Relaxed structures from a DFT study of 2H-WS2 (P63/mmc) with P on 1.56% of the S sites (5.7×10²⁰ cm⁻³); bulk layered crystal, periodic array of neutral dopants, at the undoped r2SCAN+rVV10 lattice

They can include metastable forms, forms that only their symmetry keeps from distorting, and reference structures, such as a clean host or a free molecule. Many lattices were held, and may come from another functional.

A doped cell (1 P, 63 S and 32 W atoms), relaxed in r2SCAN+rVV10 on the undoped crystal's lattice:
96
Lattice="0 0 12.4942 6.341 10.9829 0 -6.341 10.9829 0" pbc="T T T"
S 0 3.661 1.561
S -1.586 6.407 1.561
S 1.586 6.407 1.561
S -3.171 9.152 1.562
S 0 9.152 1.561
S 3.171 9.152 1.562
S -4.756 11.897 1.561
S -1.586 11.898 1.561
S 1.586 11.898 1.561
S 4.756 11.897 1.561
S -3.17 14.644 1.561
S 0 14.645 1.562
S 3.17 14.644 1.561
S -1.585 17.39 1.56
S 1.585 17.39 1.56
S 0 20.135 1.56
W 0 1.83 3.126
W -1.585 4.576 3.126
W 1.585 4.576 3.126
W -3.172 7.321 3.127
W 0 7.321 3.126
W 3.172 7.321 3.127
W -4.757 10.067 3.127
W -1.586 10.067 3.127
W 1.586 10.067 3.127
W 4.757 10.067 3.127
W -3.171 12.814 3.126
W 0 12.814 3.127
W 3.171 12.814 3.126
W -1.585 15.561 3.127
W 1.585 15.561 3.127
W 0 18.305 3.127
S 0 3.661 4.691
S -1.586 6.406 4.692
S 1.586 6.406 4.692
S -3.171 9.152 4.692
S 0 9.152 4.691
S 3.171 9.152 4.692
S -4.756 11.898 4.692
S -1.586 11.898 4.691
S 1.586 11.898 4.691
S 4.756 11.898 4.692
S -3.171 14.644 4.692
S 0 14.644 4.692
S 3.171 14.644 4.692
S -1.583 17.391 4.695
S 1.583 17.391 4.695
S 0 20.132 4.695
S 0 1.829 7.807
S -1.587 4.577 7.807
S 1.587 4.577 7.807
S -3.174 7.322 7.804
S 0 7.322 7.803
S 3.174 7.322 7.804
S -4.758 10.065 7.804
S -1.583 10.069 7.799
S 1.583 10.069 7.799
S 4.758 10.065 7.804
S -3.17 12.813 7.803
S 0 12.811 7.799
S 3.17 12.813 7.803
S -1.584 15.562 7.804
S 1.584 15.562 7.804
P 0 18.305 7.753
W 0 3.661 9.369
W -1.585 6.409 9.369
W 1.585 6.409 9.369
W -3.165 9.156 9.364
W 0 9.155 9.364
W 3.165 9.156 9.364
W -4.753 11.897 9.369
W -1.583 11.897 9.364
W 1.583 11.897 9.364
W 4.753 11.897 9.369
W -3.169 14.642 9.369
W 0 14.637 9.364
W 3.169 14.642 9.369
W -1.577 17.394 9.363
W 1.577 17.394 9.363
W 0 20.126 9.363
S 0 1.829 10.932
S -1.586 4.577 10.932
S 1.586 4.577 10.932
S -3.168 7.33 10.929
S 0 7.326 10.931
S 3.168 7.33 10.929
S -4.747 10.066 10.929
S -1.583 10.069 10.929
S 1.583 10.069 10.929
S 4.747 10.066 10.929
S -3.167 12.811 10.931
S 0 12.811 10.929
S 3.167 12.811 10.931
S -1.579 15.553 10.929
S 1.579 15.553 10.929
S 0 18.305 10.935
